Relaxed structures: YSc2In2N5

In YSc2In2N5, every In atom was replaced by Al or Ga. Each began in the structure of YSc2In2N5, and the atoms and the lattice relaxed within its symmetry.

YSc2Ga2N5 (R-3m), held on the lattice of YSc2In2N5, relaxed in PBE (VASP):
{"group": "R-3m", "cell": {"a": 3.331, "c": 39.828}, "sites": [["Ga", "6c", 0, 0, 0.4014], ["N", "3b", 0, 0, 0.5], ["N", "6c", 0, 0, 0.0997], ["N", "6c", 0, 0, 0.2967], ["Sc", "6c", 0, 0, 0.2007], ["Y", "3a", 0, 0, 0]]}
